Relaxed structures: InGaAlSb3

The Ga and In atoms of InGaAlSb3 were arranged in different patterns on the sites that they share. All patterns used one cell of 12 atoms with 4 of these sites, and the atoms and the lattice relaxed.

InGaAlSb3 (P1), Cm order with 71% unlike pairs, relaxed in r2SCAN (VASP):
12
Lattice="7.3696 -2.221 -0.0044 4.6862 2.2203 5.691 -2.6832 -4.4418 5.6959" pbc="T T T"
Al 4.04 0.001 1.909
Sb 3.463 -2.22 3.306
In 0.668 -2.22 3.789
Sb -0.069 -4.441 5.343
Sb 7.3 -2.22 5.339
Ga 4.665 -2.224 5.681
Ga 12.034 -0.003 5.676
Sb 3.967 -4.444 7.009
Sb 3.967 -0.002 7.009
Al 8.726 -2.221 7.6
Sb 8.149 -4.441 8.998
In 5.354 -4.441 9.48

InGaAlSb3 (P1), Cm order with 71% unlike pairs, relaxed in PBEsol (VASP):
12
Lattice="7.3396 -2.2124 -0.0038 4.6678 2.2126 5.6683 -2.672 -4.4252 5.6722" pbc="T T T"
Al 4.023 0 1.902
Sb 3.445 -2.212 3.298
In 0.664 -2.213 3.772
Sb -0.069 -4.426 5.316
Sb 7.271 -2.213 5.312
Ga 4.648 -2.212 5.66
Ga 11.988 0 5.656
Sb 3.955 -4.425 6.981
Sb 3.955 0 6.981
Al 8.69 -2.212 7.57
Sb 8.113 -4.425 8.966
In 5.332 -4.426 9.44

InGaAlSb3 (Cc), relaxed in PBEsol (VASP):
{"group": "Cc", "cell": {"a": 7.663, "b": 13.295, "c": 7.655, "beta": 109.21}, "sites": [["Al", "4a", 0.082, 0.2468, 0.0033], ["Ga", "4a", 0.0821, 0.0821, 0.5023], ["In", "4a", 0.0819, 0.4141, 0.5029], ["Sb", "4a", 0.193, 0.0817, 0.87], ["Sb", "4a", 0.2122, 0.2407, 0.3739], ["Sb", "4a", 0.2173, 0.4096, 0.8901]]}

InGaAlSb3 (Cm), Cm order with 57% unlike pairs, relaxed in r2SCAN (VASP):
{"group": "Cm", "cell": {"a": 7.699, "b": 13.341, "c": 7.707, "beta": 109.34}, "sites": [["Al", "2a", 0.3318, 0.5, 0.5029], ["Al", "2a", 0.3322, 0, 0.0033], ["Ga", "4b", 0.3319, 0.3357, 0.0026], ["In", "4b", 0.3329, 0.1678, 0.5041], ["Sb", "2a", 0.4565, 0.5, 0.8751], ["Sb", "2a", 0.4668, 0, 0.3704], ["Sb", "4b", 0.4483, 0.3408, 0.3679], ["Sb", "4b", 0.4617, 0.1683, 0.892]]}

InGaAlSb3 (Cm), Cm order with 57% unlike pairs, relaxed in PBEsol (VASP):
{"group": "Cm", "cell": {"a": 7.669, "b": 13.291, "c": 7.673, "beta": 109.32}, "sites": [["Al", "2a", 0.3383, 0.5, 0.4965], ["Al", "2a", 0.3384, 0, 0.9972], ["Ga", "4b", 0.3384, 0.3356, 0.9978], ["In", "4b", 0.3374, 0.1678, 0.4958], ["Sb", "2a", 0.2039, 0, 0.6294], ["Sb", "2a", 0.214, 0.5, 0.1242], ["Sb", "4b", 0.2083, 0.1685, 0.1081], ["Sb", "4b", 0.2218, 0.3405, 0.6323]]}
